Relaxed structures: Pd3In

In Pd3In, one Pd atom in 24 was replaced by Be or Rh. All runs used one cell of 32 atoms, in which the atoms and the lattice relaxed.

Pd3In (Pm-3m), relaxed in rev-vdW-DF2 (CP2K):
{"group": "Pm-3m", "cell": {"a": 4.023}, "sites": [["In", "1a", 0, 0, 0], ["Pd", "3c", 0, 0.5, 0.5]]}

Be substituting for Pd in Pd3In (Pm-3m), 1 in 24, relaxed in r2SCAN (our DFT code):
{"group": "P4/mmm", "cell": {"a": 8.11, "c": 7.711}, "sites": [["Be", "1a", 0, 0, 0], ["In", "4j", 0.2582, 0.2582, 0], ["In", "4k", 0.2445, 0.2445, 0.5], ["Pd", "1b", 0, 0, 0.5], ["Pd", "1c", 0.5, 0.5, 0], ["Pd", "1d", 0.5, 0.5, 0.5], ["Pd", "2e", 0, 0.5, 0.5], ["Pd", "2f", 0, 0.5, 0], ["Pd", "8s", 0, 0.2405, 0.2326], ["Pd", "8t", 0.2479, 0.5, 0.2549]]}

Be substituting for Pd in Pd3In (Pm-3m), 1 in 24, relaxed in PBEsol (our DFT code):
{"group": "P4/mmm", "cell": {"a": 8.031, "c": 7.697}, "sites": [["Be", "1a", 0, 0, 0], ["In", "4j", 0.2573, 0.2573, 0], ["In", "4k", 0.2449, 0.2449, 0.5], ["Pd", "1b", 0, 0, 0.5], ["Pd", "1c", 0.5, 0.5, 0], ["Pd", "1d", 0.5, 0.5, 0.5], ["Pd", "2e", 0, 0.5, 0.5], ["Pd", "2f", 0, 0.5, 0], ["Pd", "8s", 0, 0.2413, 0.2342], ["Pd", "8t", 0.2481, 0.5, 0.2543]]}

Be substituting for Pd in Pd3In (Pm-3m), 1 in 24, relaxed in r2SCAN+SOC (our DFT code):
{"group": "P4/mmm", "cell": {"a": 8.11, "c": 7.707}, "sites": [["Be", "1a", 0, 0, 0], ["In", "4j", 0.2582, 0.2582, 0], ["In", "4k", 0.2446, 0.2446, 0.5], ["Pd", "1b", 0, 0, 0.5], ["Pd", "1c", 0.5, 0.5, 0], ["Pd", "1d", 0.5, 0.5, 0.5], ["Pd", "2e", 0, 0.5, 0.5], ["Pd", "2f", 0, 0.5, 0], ["Pd", "8s", 0, 0.2405, 0.2326], ["Pd", "8t", 0.248, 0.5, 0.2548]]}

Be substituting for Pd in Pd3In (Pm-3m), 1 in 24, relaxed in HSE06 (our DFT code):
{"group": "P4/mmm", "cell": {"a": 8.138, "c": 7.681}, "sites": [["Be", "1a", 0, 0, 0], ["In", "4j", 0.26, 0.26, 0], ["In", "4k", 0.2444, 0.2444, 0.5], ["Pd", "1b", 0, 0, 0.5], ["Pd", "1c", 0.5, 0.5, 0], ["Pd", "1d", 0.5, 0.5, 0.5], ["Pd", "2e", 0, 0.5, 0.5], ["Pd", "2f", 0, 0.5, 0], ["Pd", "8s", 0, 0.2395, 0.2304], ["Pd", "8t", 0.248, 0.5, 0.2552]]}

Rh substituting for Pd in Pd3In (Pm-3m), 1 in 24, relaxed in r2SCAN (our DFT code):
{"group": "P4/mmm", "cell": {"a": 7.986, "c": 8.003}, "sites": [["In", "4j", 0.25, 0.25, 0], ["In", "4k", 0.2499, 0.2499, 0.5], ["Pd", "1b", 0, 0, 0.5], ["Pd", "1c", 0.5, 0.5, 0], ["Pd", "1d", 0.5, 0.5, 0.5], ["Pd", "2e", 0, 0.5, 0.5], ["Pd", "2f", 0, 0.5, 0], ["Pd", "8s", 0, 0.249, 0.2484], ["Pd", "8t", 0.2498, 0.5, 0.2503], ["Rh", "1a", 0, 0, 0]]}

Rh substituting for Pd in Pd3In (Pm-3m), 1 in 24, relaxed in PBEsol (our DFT code):
{"group": "P4/mmm", "cell": {"a": 7.929, "c": 7.949}, "sites": [["In", "4j", 0.2501, 0.2501, 0], ["In", "4k", 0.2497, 0.2497, 0.5], ["Pd", "1b", 0, 0, 0.5], ["Pd", "1c", 0.5, 0.5, 0], ["Pd", "1d", 0.5, 0.5, 0.5], ["Pd", "2e", 0, 0.5, 0.5], ["Pd", "2f", 0, 0.5, 0], ["Pd", "8s", 0, 0.2491, 0.2484], ["Pd", "8t", 0.2498, 0.5, 0.2504], ["Rh", "1a", 0, 0, 0]]}

Rh substituting for Pd in Pd3In (Pm-3m), 1 in 24, relaxed in r2SCAN+SOC (our DFT code):
{"group": "P4/mmm", "cell": {"a": 7.986, "c": 8.0}, "sites": [["In", "4j", 0.25, 0.25, 0], ["In", "4k", 0.2498, 0.2498, 0.5], ["Pd", "1b", 0, 0, 0.5], ["Pd", "1c", 0.5, 0.5, 0], ["Pd", "1d", 0.5, 0.5, 0.5], ["Pd", "2e", 0, 0.5, 0.5], ["Pd", "2f", 0, 0.5, 0], ["Pd", "8s", 0, 0.2491, 0.2484], ["Pd", "8t", 0.2498, 0.5, 0.2503], ["Rh", "1a", 0, 0, 0]]}

Rh substituting for Pd in Pd3In (Pm-3m), 1 in 24, relaxed in HSE12s (our DFT code):
{"group": "P4/mmm", "cell": {"a": 8.002, "c": 7.967}, "sites": [["In", "4j", 0.2498, 0.2498, 0], ["In", "4k", 0.2503, 0.2503, 0.5], ["Pd", "1b", 0, 0, 0.5], ["Pd", "1c", 0.5, 0.5, 0], ["Pd", "1d", 0.5, 0.5, 0.5], ["Pd", "2e", 0, 0.5, 0.5], ["Pd", "2f", 0, 0.5, 0], ["Pd", "8s", 0, 0.2486, 0.2485], ["Pd", "8t", 0.2499, 0.5, 0.2503], ["Rh", "1a", 0, 0, 0]]}

Rh substituting for Pd in Pd3In (Pm-3m), 1 in 24, relaxed in HSE06 (our DFT code):
{"group": "P4/mmm", "cell": {"a": 8.015, "c": 7.965}, "sites": [["In", "4j", 0.2501, 0.2501, 0], ["In", "4k", 0.2503, 0.2503, 0.5], ["Pd", "1b", 0, 0, 0.5], ["Pd", "1c", 0.5, 0.5, 0], ["Pd", "1d", 0.5, 0.5, 0.5], ["Pd", "2e", 0, 0.5, 0.5], ["Pd", "2f", 0, 0.5, 0], ["Pd", "8s", 0, 0.2487, 0.2484], ["Pd", "8t", 0.2499, 0.5, 0.2503], ["Rh", "1a", 0, 0, 0]]}

Rh substituting for Pd in Pd3In (Pm-3m), 1 in 24, relaxed in rev-vdW-DF2 (CP2K):
{"group": "P4/mmm", "cell": {"a": 8.034, "c": 8.057}, "sites": [["In", "4j", 0.25, 0.25, 0], ["In", "4k", 0.2497, 0.2497, 0.5], ["Pd", "1b", 0, 0, 0.5], ["Pd", "1c", 0.5, 0.5, 0], ["Pd", "1d", 0.5, 0.5, 0.5], ["Pd", "2e", 0, 0.5, 0.5], ["Pd", "2f", 0, 0.5, 0], ["Pd", "8s", 0, 0.2492, 0.2486], ["Pd", "8t", 0.2498, 0.5, 0.2503], ["Rh", "1a", 0, 0, 0]]}
